Relaxed structures: Sb4As2TeS3

A uniaxial stress strained Sb4As2TeS3 along [010]. Positive strain is tensile. Indices refer to the conventional cell of the ordered crystal (Cm). The atoms and the rest of the lattice relaxed, so that the only stress is the imposed one.

Sb4As2TeS3 (Cm), relaxed in HSE06+D3 (VASP):
{"group": "Cm", "cell": {"a": 11.014, "b": 3.998, "c": 12.727, "beta": 113.34}, "sites": [["As", "2a", 0.1127, 0, 0.4995], ["As", "2a", 0.383, 0.5, 0.4778], ["S", "2a", 0.1875, 0.5, 0.0911], ["S", "2a", 0.3249, 0, 0.9353], ["S", "2a", 0.4698, 0, 0.2606], ["Sb", "2a", 0.0992, 0, 0.9214], ["Sb", "2a", 0.2138, 0.5, 0.6509], ["Sb", "2a", 0.2844, 0, 0.3247], ["Sb", "2a", 0.4124, 0.5, 0.104], ["Te", "2a", 0.0123, 0.5, 0.7346]]}

Sb4As2TeS3 (Cm), -1.6% uniaxial strain along [010], relaxed in HSE06+D3 (VASP):
{"group": "Cm", "cell": {"a": 11.058, "b": 3.933, "c": 12.805, "beta": 112.92}, "sites": [["As", "2a", 0.1125, 0, 0.4993], ["As", "2a", 0.384, 0.5, 0.4785], ["S", "2a", 0.1883, 0.5, 0.0914], ["S", "2a", 0.3238, 0, 0.9344], ["S", "2a", 0.4689, 0, 0.2599], ["Sb", "2a", 0.0995, 0, 0.9222], ["Sb", "2a", 0.213, 0.5, 0.6507], ["Sb", "2a", 0.2853, 0, 0.3255], ["Sb", "2a", 0.4118, 0.5, 0.1029], ["Te", "2a", 0.0129, 0.5, 0.7352]]}

Sb4As2TeS3 (Cm), -1.6% uniaxial strain along [010], relaxed in rev-vdW-DF2 (VASP):
{"group": "Cm", "cell": {"a": 11.032, "b": 3.995, "c": 12.74, "beta": 113.0}, "sites": [["As", "2a", 0.1125, 0, 0.4952], ["As", "2a", 0.3814, 0.5, 0.48], ["S", "2a", 0.1876, 0.5, 0.0952], ["S", "2a", 0.326, 0, 0.9318], ["S", "2a", 0.4746, 0, 0.2644], ["Sb", "2a", 0.0979, 0, 0.9227], ["Sb", "2a", 0.217, 0.5, 0.6509], ["Sb", "2a", 0.2792, 0, 0.3231], ["Sb", "2a", 0.4157, 0.5, 0.1044], ["Te", "2a", 0.0081, 0.5, 0.7323]]}

Sb4As2TeS3 (Cm), -1.6% uniaxial strain along [010], relaxed in r2SCAN+D3(BJ) (VASP):
{"group": "Cm", "cell": {"a": 11.097, "b": 3.95, "c": 12.872, "beta": 113.06}, "sites": [["As", "2a", 0.1121, 0, 0.4993], ["As", "2a", 0.3837, 0.5, 0.4778], ["S", "2a", 0.1882, 0.5, 0.0913], ["S", "2a", 0.3242, 0, 0.9343], ["S", "2a", 0.47, 0, 0.2605], ["Sb", "2a", 0.0995, 0, 0.9226], ["Sb", "2a", 0.2125, 0.5, 0.6511], ["Sb", "2a", 0.2851, 0, 0.3249], ["Sb", "2a", 0.4126, 0.5, 0.1031], ["Te", "2a", 0.0122, 0.5, 0.7352]]}

Sb4As2TeS3 (Cm), -0.8% uniaxial strain along [010], relaxed in HSE06+D3 (VASP):
{"group": "Cm", "cell": {"a": 11.036, "b": 3.965, "c": 12.768, "beta": 113.14}, "sites": [["As", "2a", 0.1126, 0, 0.4994], ["As", "2a", 0.3835, 0.5, 0.4781], ["S", "2a", 0.1879, 0.5, 0.0912], ["S", "2a", 0.3243, 0, 0.9349], ["S", "2a", 0.4693, 0, 0.2603], ["Sb", "2a", 0.0994, 0, 0.9218], ["Sb", "2a", 0.2134, 0.5, 0.6508], ["Sb", "2a", 0.2849, 0, 0.3251], ["Sb", "2a", 0.4121, 0.5, 0.1035], ["Te", "2a", 0.0126, 0.5, 0.7349]]}

Sb4As2TeS3 (Cm), -0.8% uniaxial strain along [010], relaxed in rev-vdW-DF2 (VASP):
{"group": "Cm", "cell": {"a": 11.016, "b": 4.027, "c": 12.698, "beta": 113.2}, "sites": [["As", "2a", 0.1126, 0, 0.4954], ["As", "2a", 0.381, 0.5, 0.4796], ["S", "2a", 0.1874, 0.5, 0.0951], ["S", "2a", 0.3264, 0, 0.932], ["S", "2a", 0.4749, 0, 0.2648], ["Sb", "2a", 0.0979, 0, 0.9224], ["Sb", "2a", 0.2172, 0.5, 0.651], ["Sb", "2a", 0.2789, 0, 0.3227], ["Sb", "2a", 0.4159, 0.5, 0.1049], ["Te", "2a", 0.0078, 0.5, 0.732]]}

Sb4As2TeS3 (Cm), -0.8% uniaxial strain along [010], relaxed in r2SCAN+D3(BJ) (VASP):
{"group": "Cm", "cell": {"a": 11.077, "b": 3.982, "c": 12.831, "beta": 113.24}, "sites": [["As", "2a", 0.1122, 0, 0.4993], ["As", "2a", 0.3833, 0.5, 0.4775], ["S", "2a", 0.1878, 0.5, 0.0912], ["S", "2a", 0.3247, 0, 0.9346], ["S", "2a", 0.4704, 0, 0.2608], ["Sb", "2a", 0.0994, 0, 0.9223], ["Sb", "2a", 0.2128, 0.5, 0.6511], ["Sb", "2a", 0.2847, 0, 0.3246], ["Sb", "2a", 0.4128, 0.5, 0.1035], ["Te", "2a", 0.0119, 0.5, 0.7349]]}

Sb4As2TeS3 (Cm), +0.8% uniaxial strain along [010], relaxed in HSE06+D3 (VASP):
{"group": "Cm", "cell": {"a": 10.993, "b": 4.029, "c": 12.688, "beta": 113.53}, "sites": [["As", "2a", 0.1128, 0, 0.4996], ["As", "2a", 0.3826, 0.5, 0.4775], ["S", "2a", 0.1872, 0.5, 0.091], ["S", "2a", 0.3253, 0, 0.9357], ["S", "2a", 0.4702, 0, 0.261], ["Sb", "2a", 0.099, 0, 0.9211], ["Sb", "2a", 0.2142, 0.5, 0.6509], ["Sb", "2a", 0.284, 0, 0.3244], ["Sb", "2a", 0.4126, 0.5, 0.1045], ["Te", "2a", 0.0121, 0.5, 0.7344]]}

Sb4As2TeS3 (Cm), +0.8% uniaxial strain along [010], relaxed in rev-vdW-DF2 (VASP):
{"group": "Cm", "cell": {"a": 10.987, "b": 4.092, "c": 12.613, "beta": 113.61}, "sites": [["As", "2a", 0.1129, 0, 0.4958], ["As", "2a", 0.3804, 0.5, 0.479], ["S", "2a", 0.1868, 0.5, 0.095], ["S", "2a", 0.327, 0, 0.9325], ["S", "2a", 0.4758, 0, 0.2654], ["Sb", "2a", 0.0976, 0, 0.9218], ["Sb", "2a", 0.2178, 0.5, 0.6514], ["Sb", "2a", 0.2786, 0, 0.322], ["Sb", "2a", 0.4161, 0.5, 0.1057], ["Te", "2a", 0.0071, 0.5, 0.7315]]}

Sb4As2TeS3 (Cm), +0.8% uniaxial strain along [010], relaxed in r2SCAN+D3(BJ) (VASP):
{"group": "Cm", "cell": {"a": 11.038, "b": 4.046, "c": 12.745, "beta": 113.57}, "sites": [["As", "2a", 0.1123, 0, 0.4993], ["As", "2a", 0.3825, 0.5, 0.477], ["S", "2a", 0.1872, 0.5, 0.0911], ["S", "2a", 0.3256, 0, 0.9353], ["S", "2a", 0.4711, 0, 0.2615], ["Sb", "2a", 0.0992, 0, 0.9218], ["Sb", "2a", 0.2136, 0.5, 0.651], ["Sb", "2a", 0.2839, 0, 0.324], ["Sb", "2a", 0.4131, 0.5, 0.1044], ["Te", "2a", 0.0115, 0.5, 0.7346]]}

Sb4As2TeS3 (Cm), +1.6% uniaxial strain along [010], relaxed in HSE06+D3 (VASP):
{"group": "Cm", "cell": {"a": 10.972, "b": 4.061, "c": 12.647, "beta": 113.72}, "sites": [["As", "2a", 0.113, 0, 0.4998], ["As", "2a", 0.3822, 0.5, 0.4772], ["S", "2a", 0.1868, 0.5, 0.0908], ["S", "2a", 0.3257, 0, 0.936], ["S", "2a", 0.4706, 0, 0.2613], ["Sb", "2a", 0.0987, 0, 0.9208], ["Sb", "2a", 0.2146, 0.5, 0.6511], ["Sb", "2a", 0.2837, 0, 0.3241], ["Sb", "2a", 0.4128, 0.5, 0.1049], ["Te", "2a", 0.0117, 0.5, 0.7341]]}

Sb4As2TeS3 (Cm), +1.6% uniaxial strain along [010], relaxed in rev-vdW-DF2 (VASP):
{"group": "Cm", "cell": {"a": 10.973, "b": 4.125, "c": 12.569, "beta": 113.8}, "sites": [["As", "2a", 0.1131, 0, 0.4961], ["As", "2a", 0.3802, 0.5, 0.4787], ["S", "2a", 0.1866, 0.5, 0.0949], ["S", "2a", 0.3271, 0, 0.9325], ["S", "2a", 0.4762, 0, 0.2656], ["Sb", "2a", 0.0974, 0, 0.9215], ["Sb", "2a", 0.2181, 0.5, 0.6517], ["Sb", "2a", 0.2785, 0, 0.3217], ["Sb", "2a", 0.4162, 0.5, 0.106], ["Te", "2a", 0.0066, 0.5, 0.7312]]}

Sb4As2TeS3 (Cm), +1.6% uniaxial strain along [010], relaxed in r2SCAN+D3(BJ) (VASP):
{"group": "Cm", "cell": {"a": 11.019, "b": 4.078, "c": 12.7, "beta": 113.74}, "sites": [["As", "2a", 0.1124, 0, 0.4994], ["As", "2a", 0.3821, 0.5, 0.4767], ["S", "2a", 0.1869, 0.5, 0.0911], ["S", "2a", 0.326, 0, 0.9355], ["S", "2a", 0.4716, 0, 0.2618], ["Sb", "2a", 0.0991, 0, 0.9215], ["Sb", "2a", 0.2139, 0.5, 0.651], ["Sb", "2a", 0.2836, 0, 0.3237], ["Sb", "2a", 0.4133, 0.5, 0.1048], ["Te", "2a", 0.0111, 0.5, 0.7344]]}

Sb4As2TeS3 (Cm), +1.6% uniaxial strain along [010], other dimensions held, relaxed in HSE06+D3 (VASP):
{"group": "Cm", "cell": {"a": 11.019, "b": 4.061, "c": 12.727, "beta": 113.33}, "sites": [["As", "2a", 0.1124, 0, 0.4999], ["As", "2a", 0.3824, 0.5, 0.4769], ["S", "2a", 0.1867, 0.5, 0.0904], ["S", "2a", 0.3262, 0, 0.9367], ["S", "2a", 0.4694, 0, 0.2599], ["Sb", "2a", 0.1004, 0, 0.9213], ["Sb", "2a", 0.213, 0.5, 0.6499], ["Sb", "2a", 0.285, 0, 0.3248], ["Sb", "2a", 0.4115, 0.5, 0.1044], ["Te", "2a", 0.013, 0.5, 0.7357]]}

Sb4As2TeS3 (Cm), +1.6% uniaxial strain along [010], other dimensions held, relaxed in rev-vdW-DF2 (VASP):
{"group": "Cm", "cell": {"a": 11.001, "b": 4.125, "c": 12.656, "beta": 113.4}, "sites": [["As", "2a", 0.1125, 0, 0.4959], ["As", "2a", 0.3799, 0.5, 0.4782], ["S", "2a", 0.1862, 0.5, 0.0945], ["S", "2a", 0.3281, 0, 0.9338], ["S", "2a", 0.4752, 0, 0.2645], ["Sb", "2a", 0.0988, 0, 0.922], ["Sb", "2a", 0.2168, 0.5, 0.6501], ["Sb", "2a", 0.2793, 0, 0.3223], ["Sb", "2a", 0.4152, 0.5, 0.1059], ["Te", "2a", 0.0081, 0.5, 0.7329]]}

Sb4As2TeS3 (Cm), +1.6% uniaxial strain along [010], other dimensions held, relaxed in r2SCAN+D3(BJ) (VASP):
{"group": "Cm", "cell": {"a": 11.056, "b": 4.078, "c": 12.785, "beta": 113.39}, "sites": [["As", "2a", 0.1119, 0, 0.4996], ["As", "2a", 0.3821, 0.5, 0.4763], ["S", "2a", 0.1866, 0.5, 0.0906], ["S", "2a", 0.3267, 0, 0.9363], ["S", "2a", 0.4705, 0, 0.2606], ["Sb", "2a", 0.1005, 0, 0.922], ["Sb", "2a", 0.2125, 0.5, 0.65], ["Sb", "2a", 0.2847, 0, 0.3244], ["Sb", "2a", 0.4121, 0.5, 0.1045], ["Te", "2a", 0.0123, 0.5, 0.7358]]}
